Relaxed structures: La4SnAsS2

In La4SnAsS2, one As atom in 4 was replaced by Si, P or Pb. All runs used one cell of 32 atoms, in which the atoms and the lattice relaxed.

La4SnAsS2 (P2/m), relaxed in HISS:
{"group": "P2/m", "cell": {"a": 7.478, "b": 4.366, "c": 7.566, "beta": 109.78}, "sites": [["As", "1f", 0, 0.5, 0.5], ["La", "2m", 0.2528, 0, 0.7457], ["La", "2n", 0.259, 0.5, 0.2586], ["S", "1e", 0.5, 0.5, 0], ["S", "1g", 0.5, 0, 0.5], ["Sn", "1a", 0, 0, 0]]}

La4SnAsS2 (P2/m), relaxed in HSE06:
{"group": "P2/m", "cell": {"a": 7.469, "b": 4.361, "c": 7.56, "beta": 109.78}, "sites": [["As", "1f", 0, 0.5, 0.5], ["La", "2m", 0.2538, 0, 0.7456], ["La", "2n", 0.2602, 0.5, 0.2594], ["S", "1e", 0.5, 0.5, 0], ["S", "1g", 0.5, 0, 0.5], ["Sn", "1a", 0, 0, 0]]}

Si substituting for As in La4SnAsS2 (P2/m), 1 in 4, relaxed in r2SCAN:
{"group": "C2/m", "cell": {"a": 17.388, "b": 8.754, "c": 12.358, "beta": 90.8}, "sites": [["As", "2d", 0, 0.5, 0.5], ["As", "4i", 0.2499, 0, 0], ["La", "4i", 0.0047, 0.5, 0.7496], ["La", "4i", 0.0054, 0, 0.7487], ["La", "4i", 0.2449, 0, 0.7487], ["La", "4i", 0.2451, 0.5, 0.7496], ["La", "8j", 0.1241, 0.248, 0.5044], ["La", "8j", 0.1251, 0.2496, 0.9962], ["S", "2a", 0, 0, 0], ["S", "2b", 0, 0.5, 0], ["S", "4i", 0.2497, 0.5, 0.5002], ["S", "8j", 0.1252, 0.2511, 0.7509], ["Si", "2c", 0, 0, 0.5], ["Sn", "8j", 0.1253, 0.2505, 0.2494]]}

Si substituting for As in La4SnAsS2 (P2/m), 1 in 4, relaxed in PBEsol:
{"group": "C2/m", "cell": {"a": 17.14, "b": 8.58, "c": 12.159, "beta": 90.99}, "sites": [["As", "2d", 0, 0.5, 0.5], ["As", "4i", 0.2499, 0, 0.9999], ["La", "4i", 0.0068, 0.5, 0.7503], ["La", "4i", 0.0073, 0, 0.7503], ["La", "4i", 0.2426, 0, 0.7478], ["La", "4i", 0.2428, 0.5, 0.7492], ["La", "8j", 0.1242, 0.2497, 0.994], ["La", "8j", 0.1256, 0.2493, 0.5065], ["S", "2a", 0, 0, 0], ["S", "2b", 0, 0.5, 0], ["S", "4i", 0.2497, 0.5, 0.5003], ["S", "8j", 0.125, 0.2508, 0.7507], ["Si", "2c", 0, 0, 0.5], ["Sn", "8j", 0.1253, 0.2503, 0.2496]]}

Si substituting for As in La4SnAsS2 (P2/m), 1 in 4, relaxed in HISS:
{"group": "C2/m", "cell": {"a": 17.349, "b": 8.729, "c": 12.327, "beta": 90.74}, "sites": [["As", "2d", 0, 0.5, 0.5], ["As", "4i", 0.2499, 0, 0], ["La", "4i", 0.0042, 0.5, 0.7494], ["La", "4i", 0.005, 0, 0.7482], ["La", "4i", 0.2455, 0, 0.7488], ["La", "4i", 0.2456, 0.5, 0.7497], ["La", "8j", 0.1237, 0.2476, 0.5039], ["La", "8j", 0.1254, 0.2495, 0.9969], ["S", "2a", 0, 0, 0], ["S", "2b", 0, 0.5, 0], ["S", "4i", 0.2497, 0.5, 0.5002], ["S", "8j", 0.1252, 0.2512, 0.751], ["Si", "2c", 0, 0, 0.5], ["Sn", "8j", 0.1253, 0.2504, 0.2495]]}

Si substituting for As in La4SnAsS2 (P2/m), 1 in 4, relaxed in HSE06:
{"group": "C2/m", "cell": {"a": 17.333, "b": 8.714, "c": 12.314, "beta": 90.78}, "sites": [["As", "2d", 0, 0.5, 0.5], ["As", "4i", 0.2499, 0, 0], ["La", "4i", 0.0047, 0.5, 0.7495], ["La", "4i", 0.0054, 0, 0.7485], ["La", "4i", 0.2449, 0, 0.7486], ["La", "4i", 0.245, 0.5, 0.7496], ["La", "8j", 0.1241, 0.2479, 0.5044], ["La", "8j", 0.1251, 0.2495, 0.9963], ["S", "2a", 0, 0, 0], ["S", "2b", 0, 0.5, 0], ["S", "4i", 0.2497, 0.5, 0.5002], ["S", "8j", 0.1252, 0.2511, 0.7509], ["Si", "2c", 0, 0, 0.5], ["Sn", "8j", 0.1253, 0.2504, 0.2495]]}

P substituting for As in La4SnAsS2 (P2/m), 1 in 4, relaxed in r2SCAN:
{"group": "C2/m", "cell": {"a": 17.333, "b": 8.742, "c": 12.325, "beta": 90.71}, "sites": [["As", "2d", 0, 0.5, 0.5], ["As", "4i", 0.2499, 0.5, 0.9999], ["La", "4i", 0.0051, 0, 0.747], ["La", "4i", 0.0051, 0.5, 0.7502], ["La", "4i", 0.2449, 0.5, 0.7487], ["La", "4i", 0.2453, 0, 0.7491], ["La", "8j", 0.1235, 0.2467, 0.504], ["La", "8j", 0.1249, 0.2494, 0.9957], ["P", "2c", 0, 0, 0.5], ["S", "2a", 0, 0, 0], ["S", "2b", 0, 0.5, 0], ["S", "4i", 0.2496, 0.5, 0.5], ["S", "8j", 0.1251, 0.2497, 0.7497], ["Sn", "8j", 0.1248, 0.2498, 0.25]]}

P substituting for As in La4SnAsS2 (P2/m), 1 in 4, relaxed in PBEsol:
{"group": "C2/m", "cell": {"a": 17.093, "b": 8.571, "c": 12.136, "beta": 90.95}, "sites": [["As", "2d", 0, 0.5, 0.5], ["As", "4i", 0.2499, 0.5, 0.9998], ["La", "4i", 0.0071, 0, 0.7472], ["La", "4i", 0.0072, 0.5, 0.7508], ["La", "4i", 0.2428, 0.5, 0.748], ["La", "4i", 0.2431, 0, 0.7487], ["La", "8j", 0.1239, 0.2494, 0.9935], ["La", "8j", 0.1244, 0.2464, 0.5059], ["P", "2c", 0, 0, 0.5], ["S", "2a", 0, 0, 0], ["S", "2b", 0, 0.5, 0], ["S", "4i", 0.2493, 0.5, 0.4999], ["S", "8j", 0.125, 0.2498, 0.7497], ["Sn", "8j", 0.1249, 0.2499, 0.2498]]}

P substituting for As in La4SnAsS2 (P2/m), 1 in 4, relaxed in HISS:
{"group": "C2/m", "cell": {"a": 17.288, "b": 8.718, "c": 12.292, "beta": 90.67}, "sites": [["As", "2d", 0, 0.5, 0.5], ["As", "4i", 0.2499, 0.5, 0.9998], ["La", "4i", 0.0045, 0, 0.7466], ["La", "4i", 0.0046, 0.5, 0.7499], ["La", "4i", 0.2455, 0.5, 0.7488], ["La", "4i", 0.2458, 0, 0.7493], ["La", "8j", 0.1232, 0.2466, 0.5034], ["La", "8j", 0.1252, 0.2493, 0.9963], ["P", "2c", 0, 0, 0.5], ["S", "2a", 0, 0, 0], ["S", "2b", 0, 0.5, 0], ["S", "4i", 0.2496, 0.5, 0.5], ["S", "8j", 0.1251, 0.2497, 0.7497], ["Sn", "8j", 0.1248, 0.2499, 0.25]]}

P substituting for As in La4SnAsS2 (P2/m), 1 in 4, relaxed in HSE06:
{"group": "C2/m", "cell": {"a": 17.272, "b": 8.707, "c": 12.279, "beta": 90.7}, "sites": [["As", "2d", 0, 0.5, 0.5], ["As", "4i", 0.2499, 0.5, 0.9998], ["La", "4i", 0.005, 0, 0.7467], ["La", "4i", 0.0051, 0.5, 0.7501], ["La", "4i", 0.245, 0.5, 0.7486], ["La", "4i", 0.2453, 0, 0.7491], ["La", "8j", 0.1234, 0.2465, 0.5039], ["La", "8j", 0.1249, 0.2493, 0.9958], ["P", "2c", 0, 0, 0.5], ["S", "2a", 0, 0, 0], ["S", "2b", 0, 0.5, 0], ["S", "4i", 0.2496, 0.5, 0.5], ["S", "8j", 0.1251, 0.2497, 0.7497], ["Sn", "8j", 0.1248, 0.2499, 0.2499]]}

Pb substituting for As in La4SnAsS2 (P2/m), 1 in 4, relaxed in r2SCAN:
{"group": "C2/m", "cell": {"a": 17.433, "b": 8.801, "c": 12.398, "beta": 90.79}, "sites": [["As", "2d", 0, 0.5, 0.5], ["As", "4i", 0.2495, 0, 0.9994], ["La", "4i", 0.0043, 0.5, 0.75], ["La", "4i", 0.0055, 0, 0.7586], ["La", "4i", 0.2444, 0, 0.7496], ["La", "4i", 0.2456, 0.5, 0.7524], ["La", "8j", 0.1258, 0.2513, 0.9969], ["La", "8j", 0.1283, 0.2583, 0.5055], ["Pb", "2c", 0, 0, 0.5], ["S", "2a", 0, 0, 0], ["S", "2b", 0, 0.5, 0], ["S", "4i", 0.2489, 0, 0.4996], ["S", "8j", 0.1252, 0.2525, 0.7524], ["Sn", "8j", 0.1255, 0.2508, 0.25]]}

Pb substituting for As in La4SnAsS2 (P2/m), 1 in 4, relaxed in PBEsol:
{"group": "C2/m", "cell": {"a": 17.173, "b": 8.629, "c": 12.197, "beta": 90.83}, "sites": [["As", "2d", 0, 0.5, 0.5], ["As", "4i", 0.2495, 0, 0.9991], ["La", "4i", 0.0068, 0.5, 0.7507], ["La", "4i", 0.008, 0, 0.7608], ["La", "4i", 0.2423, 0, 0.7484], ["La", "4i", 0.2435, 0.5, 0.7523], ["La", "8j", 0.1248, 0.2514, 0.9953], ["La", "8j", 0.1302, 0.2603, 0.5085], ["Pb", "2c", 0, 0, 0.5], ["S", "2a", 0, 0, 0], ["S", "2b", 0, 0.5, 0], ["S", "4i", 0.2478, 0, 0.4994], ["S", "8j", 0.1253, 0.2519, 0.7526], ["Sn", "8j", 0.1251, 0.2502, 0.2512]]}

Pb substituting for As in La4SnAsS2 (P2/m), 1 in 4, relaxed in HISS:
{"group": "C2/m", "cell": {"a": 17.39, "b": 8.777, "c": 12.366, "beta": 90.77}, "sites": [["As", "2d", 0, 0.5, 0.5], ["As", "4i", 0.2495, 0, 0.9994], ["La", "4i", 0.0038, 0.5, 0.75], ["La", "4i", 0.005, 0, 0.7582], ["La", "4i", 0.245, 0, 0.7498], ["La", "4i", 0.246, 0.5, 0.7528], ["La", "8j", 0.126, 0.2512, 0.9975], ["La", "8j", 0.1279, 0.2578, 0.5049], ["Pb", "2c", 0, 0, 0.5], ["S", "2a", 0, 0, 0], ["S", "2b", 0, 0.5, 0], ["S", "4i", 0.2491, 0, 0.4996], ["S", "8j", 0.1253, 0.2527, 0.7526], ["Sn", "8j", 0.1255, 0.2507, 0.25]]}

Pb substituting for As in La4SnAsS2 (P2/m), 1 in 4, relaxed in HSE06:
{"group": "C2/m", "cell": {"a": 17.369, "b": 8.765, "c": 12.352, "beta": 90.77}, "sites": [["As", "2d", 0, 0.5, 0.5], ["As", "4i", 0.2495, 0, 0.9994], ["La", "4i", 0.0043, 0.5, 0.7502], ["La", "4i", 0.0056, 0, 0.7587], ["La", "4i", 0.2445, 0, 0.7495], ["La", "4i", 0.2455, 0.5, 0.7527], ["La", "8j", 0.1258, 0.2512, 0.9971], ["La", "8j", 0.1284, 0.2583, 0.5056], ["Pb", "2c", 0, 0, 0.5], ["S", "2a", 0, 0, 0], ["S", "2b", 0, 0.5, 0], ["S", "4i", 0.2489, 0, 0.4996], ["S", "8j", 0.1253, 0.2525, 0.7525], ["Sn", "8j", 0.1255, 0.2506, 0.2502]]}
